Relaxed structures: PdNi5

Films of PdNi5 were cut with (10-10) or (11-20) faces. Each has the bulk's composition, and bare surfaces. Indices refer to the conventional cell of the ordered crystal (P-3m1). On the cubic axes of the simpler crystal in which Ni and Pd aren't told apart, (10-10) is of the type {211} and (11-20) is of the type {110}. The in-plane lattice was held at the bulk's, and all atoms relaxed.

The (10-10) surface of PdNi5 (P-3m1), 11.0 Å film, spin-polarized, relaxed in r2SCAN:
30
Lattice="2.5454 0 0 0 12.2209 0 0 0 23.2289" pbc="T T F"
Ni 0 1.832 6.745
Pd 1.273 5.891 6.82
Ni 0 8.096 6.81
Ni 1.273 12.142 7.427
Ni 0 3.873 7.958
Ni 0 10.195 8.041
Ni 1.273 1.935 8.779
Ni 1.273 8.251 8.804
Pd 0 6.054 9.233
Ni 0 12.175 9.531
Ni 1.273 3.948 10.138
Ni 1.273 10.204 10.194
Ni 0 1.998 10.892
Ni 0 8.258 10.914
Ni 1.273 0 11.614
Pd 1.273 6.11 11.614
Ni 0 3.963 12.315
Ni 0 10.223 12.337
Ni 1.273 2.017 13.035
Ni 1.273 8.273 13.091
Ni 0 0.046 13.698
Pd 0 6.167 13.996
Ni 1.273 3.969 14.425
Ni 1.273 10.286 14.45
Ni 0 2.026 15.188
Ni 0 8.348 15.271
Ni 1.273 0.079 15.802
Ni 0 4.125 16.418
Pd 1.273 6.329 16.408
Ni 0 10.388 16.484

The (10-10) surface of PdNi5 (P-3m1), 11.0 Å film, spin-polarized, relaxed in PBEsol:
30
Lattice="2.531 0 0 0 12.1557 0 0 0 23.2289" pbc="T T F"
Ni 0 1.814 6.803
Pd 1.266 5.819 6.863
Ni 0 8.01 6.866
Ni 1.266 12.065 7.461
Ni 0 3.844 7.982
Ni 0 10.12 8.052
Ni 1.266 1.935 8.818
Ni 1.266 8.211 8.832
Pd 0 6.039 9.248
Ni 0 12.119 9.528
Ni 1.266 3.936 10.144
Ni 1.266 10.166 10.198
Ni 0 1.981 10.914
Ni 0 8.207 10.931
Ni 1.266 0 11.614
Pd 1.266 6.078 11.614
Ni 0 3.948 12.298
Ni 0 10.174 12.315
Ni 1.266 1.99 13.031
Ni 1.266 8.22 13.085
Ni 0 0.037 13.701
Pd 0 6.117 13.981
Ni 1.266 3.945 14.397
Ni 1.266 10.22 14.411
Ni 0 2.035 15.177
Ni 0 8.312 15.247
Ni 1.266 0.091 15.768
Ni 0 4.146 16.363
Pd 1.266 6.336 16.366
Ni 0 10.342 16.426

The (11-20) surface of PdNi5 (P-3m1), 7.6 Å film, spin-polarized, relaxed in r2SCAN:
36
Lattice="12.2209 0 0 0 4.4088 0 0 0 19.3275" pbc="T T F"
Pd 6.11 2.204 6.197
Ni 3.923 0.709 6.66
Ni 10.25 0.749 6.719
Ni 0 2.204 6.745
Ni 1.971 3.66 6.719
Ni 8.298 3.7 6.66
Pd 6.11 0 7.568
Ni 8.243 1.508 7.743
Ni 3.978 2.901 7.743
Ni 0 0 7.825
Ni 1.993 1.458 7.805
Ni 10.228 2.951 7.805
Ni 3.979 0.695 9.032
Ni 10.203 0.764 9.049
Pd 6.11 2.204 8.96
Ni 2.018 3.645 9.049
Ni 8.242 3.713 9.032
Ni 0 2.204 9.068
Ni 0 0 10.26
Ni 2.018 1.44 10.279
Ni 8.242 1.509 10.296
Ni 3.979 2.9 10.296
Ni 10.203 2.968 10.279
Pd 6.11 0 10.368
Ni 10.228 0.746 11.523
Ni 0 2.204 11.502
Ni 1.993 3.662 11.523
Ni 3.978 0.696 11.585
Ni 8.243 3.712 11.585
Pd 6.11 2.204 11.759
Ni 0 0 12.582
Ni 1.971 1.456 12.609
Ni 10.25 2.953 12.609
Ni 8.298 1.496 12.668
Ni 3.923 2.913 12.668
Pd 6.11 0 13.13

The (11-20) surface of PdNi5 (P-3m1), 7.6 Å film, spin-polarized, relaxed in PBEsol:
36
Lattice="12.1557 0 0 0 4.3838 0 0 0 19.3275" pbc="T T F"
Pd 6.078 2.192 6.223
Ni 3.9 0.711 6.677
Ni 10.188 0.743 6.73
Ni 0 2.192 6.748
Ni 1.968 3.641 6.73
Ni 8.256 3.673 6.677
Pd 6.078 0 7.581
Ni 8.191 1.5 7.75
Ni 3.964 2.884 7.75
Ni 0 0 7.823
Ni 1.977 1.448 7.817
Ni 10.178 2.935 7.817
Ni 3.962 0.694 9.043
Pd 6.078 2.192 8.965
Ni 8.194 3.69 9.043
Ni 10.154 0.756 9.057
Ni 0 2.192 9.074
Ni 2.001 3.628 9.057
Ni 0 0 10.253
Ni 2.001 1.436 10.271
Ni 8.194 1.498 10.285
Ni 3.962 2.885 10.285
Ni 10.154 2.948 10.271
Pd 6.078 0 10.363
Ni 10.178 0.744 11.51
Ni 0 2.192 11.504
Ni 1.977 3.64 11.51
Ni 3.964 0.692 11.578
Ni 8.191 3.692 11.578
Pd 6.078 2.192 11.746
Ni 0 0 12.58
Ni 1.968 1.449 12.597
Ni 10.188 2.935 12.597
Ni 8.256 1.481 12.65
Ni 3.9 2.903 12.65
Pd 6.078 0 13.105
